Relaxed structures: GeSiN2O

Biaxial strain was applied to GeSiN2O in the (001) plane. Positive strain is tensile. Indices refer to the conventional cell of the ordered crystal (Cc). The atoms and the rest of the lattice relaxed, so that the only stress is the imposed one.

GeSiN2O (Cc), -3% biaxial strain in the (001) plane, relaxed in PBE (VASP):
{"group": "Cc", "cell": {"a": 8.934, "b": 5.514, "c": 5.056, "beta": 90.73}, "sites": [["Ge", "4a", 0.1767, 0.1624, 0.2219], ["N", "4a", 0.2038, 0.1402, 0.8639], ["N", "4a", 0.298, 0.3832, 0.3919], ["O", "4a", 0.4939, 0.2404, 0.8004], ["Si", "4a", 0.3276, 0.3454, 0.7291]]}

GeSiN2O (Cc), -1.5% biaxial strain in the (001) plane, relaxed in PBE (VASP):
{"group": "Cc", "cell": {"a": 9.073, "b": 5.599, "c": 5.045, "beta": 90.73}, "sites": [["Ge", "4a", 0.3226, 0.3403, 0.2771], ["N", "4a", 0.2074, 0.1153, 0.1076], ["N", "4a", 0.2905, 0.3619, 0.6344], ["O", "4a", 0.0061, 0.2431, 0.7031], ["Si", "4a", 0.1734, 0.1517, 0.7706]]}

GeSiN2O (Cc), +1.5% biaxial strain in the (001) plane, relaxed in PBE (VASP):
{"group": "Cc", "cell": {"a": 9.349, "b": 5.77, "c": 5.012, "beta": 90.68}, "sites": [["Ge", "4a", 0.3216, 0.3445, 0.2744], ["N", "4a", 0.2167, 0.1126, 0.1063], ["N", "4a", 0.2806, 0.3655, 0.6312], ["O", "4a", 0.0063, 0.2126, 0.7113], ["Si", "4a", 0.1748, 0.147, 0.7696]]}

GeSiN2O (Cc), +3% biaxial strain in the (001) plane, relaxed in PBE (VASP):
{"group": "Cc", "cell": {"a": 9.487, "b": 5.855, "c": 4.987, "beta": 90.62}, "sites": [["Ge", "4a", 0.3215, 0.3457, 0.2727], ["N", "4a", 0.2197, 0.1117, 0.1062], ["N", "4a", 0.2773, 0.3667, 0.6303], ["O", "4a", 0.0065, 0.2012, 0.7147], ["Si", "4a", 0.175, 0.1456, 0.7688]]}

GeSiN2O (Cc), +3% biaxial strain in the (001) plane, other dimensions held, relaxed in PBE (VASP):
{"group": "Cc", "cell": {"a": 9.487, "b": 5.855, "c": 5.03, "beta": 90.73}, "sites": [["Ge", "4a", 0.321, 0.3463, 0.2732], ["N", "4a", 0.2208, 0.1114, 0.1045], ["N", "4a", 0.2763, 0.3669, 0.6285], ["O", "4a", 0.0065, 0.1989, 0.7178], ["Si", "4a", 0.1755, 0.1449, 0.7687]]}
